Computed properties of TiPd4Ge3 (I4/mmm)

This crystal was built from TiRu4Ge3 (I4/mmm) by replacing Ru by Pd.

Method
The geometry is from r2SCAN (500 eV cutoff) under symmetry constraints. Values from the hybrid HSE06, PBEsol and the machine-learned potential PET-OMat-S follow a separate relaxation.

Computing times, on virtual CPUs of a shared AMD EPYC server
Method | k-points | One run
r2SCAN | 9×9×9 | 64 s on 1 CPU
PBEsol | 9×9×9 | 43 s on 1 CPU
r2SCAN (second run) | 9×9×9 | 39 s on 1 CPU
HSE06 | 7×7×7 | 39 s on 8 CPUs
PET-OMat-S | n/a | under 1 s on 1 CPU
One run is the wall time to compute the 8-atom cell from scratch, at fixed geometry with those k-points, plus any analysis of its bands, orbitals and charges, which differs between methods.

A machine-learned potential finds that this structure, once disturbed, distorts and gains at least 47 meV per atom. HSE06 tends to make a metal's bands too wide and its moments too large, so a GGA is often nearer to measurement. The density of states is a broadened average over interpolated bands, and can be 20% or more from the value at the Fermi level itself.

Structure
data_TiPd4Ge3
_symmetry_space_group_name_H-M 'I4/mmm'
_symmetry_Int_Tables_number 139
_cell_length_a 4.526
_cell_length_b 4.526
_cell_length_c 12.004
_cell_angle_alpha 90
_cell_angle_beta 90
_cell_angle_gamma 90
loop_
_atom_site_label
_atom_site_fract_x
_atom_site_fract_y
_atom_site_fract_z
Ti1 0 0 0
Ge1 0 0 0.5
Ge2 0 0 0.2438
Pd1 0 0.5 0.118

Properties
Property | r2SCAN | HSE06 | PBEsol | PET-OMat-S
Formation energy (eV/atom) | −0.354 | −0.516 | −0.444 | −0.398
Volume per atom (Å³) | 15.37 | 15.29 | 15.07 | 15.80
Bulk modulus (GPa) | 146 | 149 | 154 | n/a
Density of states at E_F (states/eV per atom) | 0.36 | 0.29 | 0.39 | n/a
Shear modulus (GPa) | 17 | 24 | 20 | n/a
Debye temperature from elasticity (K) | 185 | 217 | 200 | n/a
Highest phonon at Γ (cm⁻¹) | n/a | 233 | 229 | 212

It has no band gap in r2SCAN, and the states at the Fermi level are mainly Ti d, Ge p and Pd d. It has none in HSE06 either.

Stability
At 0 K, PBEsol finds it unstable, with imaginary vibration at the zone centre (down to 58i cm⁻¹).